Monoclinic La5Sn2O12 from first principles

The starting structure is a calculated one from the Alexandria database (agm003368483).

Our DFT code relaxed the cell in r2SCAN, with our DFT code's soft PAW datasets, plane waves to 500 eV, Gaussian smearing of 0.1 eV. A copy was also relaxed with the hybrid HSE06 (our DFT code), the machine-learned potential SevenNet-0 and the hybrid HISS (our DFT code).

Computing times, on virtual CPUs of a shared AMD EPYC server
Method | k-points | One run
r2SCAN (our DFT code) | 6×6×5 | 2.9 min on 1 CPU
r2SCAN (VASP) | 6×6×5 | not given
r2SCAN+rVV10 (our DFT code) | 6×6×5 | 47 s on 2 CPUs
HSE06 (our DFT code) | 6×6×5 | 58 s on 12 CPUs
HISS (our DFT code) | 6×6×5 | 64 s on 12 CPUs
SevenNet-0 | n/a | under 1 s on 1 CPU
One run is the wall time to compute the 19-atom cell from scratch, at fixed geometry with those k-points, plus any analysis of its bands, orbitals and charges, which differs between methods.

HSE06 tends to make a metal's bands too wide and its moments too large, so a GGA is often nearer to measurement. HISS tends to make a metal's bands too wide and its moments too large, so a GGA is often nearer to measurement. HISS is a doubly range-separated hybrid on PBE, with exact exchange only at middle range. The density of states is a broadened average over interpolated bands, and can be 20% or more from the value at the Fermi level itself.

Monoclinic, C2/m (No. 12), with a = 13.097 Å, b = 6.215 Å, c = 7.754 Å, β = 107.1°
O 4i (0.0003, 0, 0.682), 4i (0.5015, 0, 0.321), 8j (0.1556, 0.248, 0.076), 8j (0.3369, 0.235, 0.417)
Sn 4h (0, 0.243, 1/2)
La 2a (0, 0, 0), 4i (0.3029, 0, 0.662), 4i (0.3056, 0, 0.142)

Property | Method and value
Formation energy (eV/atom) | r2SCAN gives −3.030, HSE06 gives −2.832, SevenNet-0 gives −2.884
Volume per atom (Å³) | r2SCAN gives 15.88, HSE06 gives 15.74, SevenNet-0 gives 16.15, HISS gives 15.65
Bulk modulus (GPa) | SevenNet-0 gives 122
Density of states within 0.4 eV of E_F (states/eV per atom) | r2SCAN gives 0.87, HSE06 gives 0.71, HISS gives 0.63

It has no band gap in r2SCAN, and the states at the Fermi level are mainly O p. It has none in HSE06 or HISS either.

At 0 K, SevenNet-0 finds no imaginary vibration at the zone centre.